Relaxed structures: Rh

The amount of Fe in Rh was varied, by putting it in place of one Rh atom in cells of 27, 16 and 8 atoms. In each cell the atoms and the lattice relaxed.

Fe substituting for Rh in Rh (Fm-3m), 3.7% Fe, spin-polarized, relaxed in r2SCAN (VASP):
{"group": "Fm-3m", "cell": {"a": 11.402}, "sites": [["Fe", "4a", 0, 0, 0], ["Rh", "24e", 0, 0, 0.3329], ["Rh", "32f", 0.1669, 0.1669, 0.3331], ["Rh", "48h", 0, 0.1654, 0.1654]]}

Fe substituting for Rh in Rh (Fm-3m), 3.7% Fe, spin-polarized, relaxed in PBEsol (Quantum ESPRESSO):
{"group": "Fm-3m", "cell": {"a": 11.33}, "sites": [["Fe", "4a", 0, 0, 0], ["Rh", "24e", 0, 0, 0.3332], ["Rh", "32f", 0.1669, 0.1669, 0.3331], ["Rh", "48h", 0, 0.1654, 0.1654]]}

Fe substituting for Rh in Rh (Fm-3m), 6.25% Fe, spin-polarized, relaxed in r2SCAN (VASP):
{"group": "Im-3m", "cell": {"a": 7.596}, "sites": [["Fe", "2a", 0, 0, 0], ["Rh", "6b", 0, 0, 0.5], ["Rh", "24h", 0, 0.2493, 0.2493]]}

Fe substituting for Rh in Rh (Fm-3m), 6.25% Fe, spin-polarized, relaxed in PBEsol (Quantum ESPRESSO):
{"group": "Im-3m", "cell": {"a": 7.545}, "sites": [["Fe", "2a", 0, 0, 0], ["Rh", "6b", 0, 0, 0.5], ["Rh", "24h", 0, 0.2489, 0.2489]]}

Fe substituting for Rh in Rh (Fm-3m), 12.5% Fe, spin-polarized, relaxed in r2SCAN (VASP):
{"group": "Fm-3m", "cell": {"a": 7.592}, "sites": [["Fe", "4a", 0, 0, 0], ["Rh", "4b", 0, 0, 0.5], ["Rh", "24d", 0, 0.25, 0.25]]}

Fe substituting for Rh in Rh (Fm-3m), 12.5% Fe, spin-polarized, relaxed in PBEsol (Quantum ESPRESSO):
{"group": "Fm-3m", "cell": {"a": 7.537}, "sites": [["Fe", "4a", 0, 0, 0], ["Rh", "4b", 0, 0, 0.5], ["Rh", "24d", 0, 0.25, 0.25]]}

Fe substituting for Rh in Rh (Fm-3m), 12.5% Fe, spin-polarized, relaxed in AM05 (VASP):
{"group": "Fm-3m", "cell": {"a": 7.513}, "sites": [["Fe", "4a", 0, 0, 0], ["Rh", "4b", 0, 0, 0.5], ["Rh", "24d", 0, 0.25, 0.25]]}

Fe substituting for Rh in Rh (Fm-3m), 12.5% Fe, spin-polarized, relaxed in LAK (VASP) (doubtful):
{"group": "Fm-3m", "cell": {"a": 7.766}, "sites": [["Fe", "4a", 0, 0, 0], ["Rh", "4b", 0, 0, 0.5], ["Rh", "24d", 0, 0.25, 0.25]]}
